Crystal record: Pt3Zn3AlGe (Amm2)

Pt3Zn3AlGe was modelled from Pt3Zn3GaSn (Amm2; itself made from Cu3Sn by substitution) by replacing Ga by Al, then replacing Sn by Ge.

Structure relaxed by PBE in the program VASP.

Computing times, on virtual CPUs of a shared server
Method | k-points | One run
PBE (VASP) | 8×6×6 | 3.1 min on 1 CPU
One run is the wall time to compute the 8-atom cell from scratch, at fixed geometry with those k-points, plus any analysis of its bands, orbitals and charges, which differs between methods.

The density of states is a broadened average over interpolated bands, and can be 20% or more from the value at the Fermi level itself.

Method | Formation energy (eV/atom) | Volume per atom (Å³) | Density of states at E_F (states/eV per atom)
PBE | −0.393 | 15.18 | 0.36

It has no band gap in PBE. Local-orbital PBE in the program CP2K has no result, as it failed a test of convergence. The machine-learned potential MACE-MPA-0 has no result, as it relaxes the crystal to another structure.

The crystal is orthorhombic (Amm2). Its primitive cell in fractional coordinates:
a, b, c = 3.908, 5.576, 5.576 Å; α, β, γ = 92.43°, 90°, 90°
Zn 0.5 0.1107 0.6404
Zn 0 0.9023 0.9023
Zn 0.5 0.6404 0.1107
Al 0.5 0.6295 0.6295
Ge 0 0.3496 0.3496
Pt 0 0.3983 0.8235
Pt 0.5 0.1457 0.1457
Pt 0 0.8235 0.3983